Relaxed structures: TiTe2

In TiTe2, every Te atom was replaced by S or Se. Each began in the structure of TiTe2, and the atoms and the lattice relaxed within its symmetry.

TiSe2 (P-3m1), relaxed in LDA (CP2K):
{"group": "P-3m1", "cell": {"a": 3.453, "c": 5.839}, "sites": [["Se", "2d", "1/3", "2/3", 0.2627], ["Ti", "1a", 0, 0, 0]]}
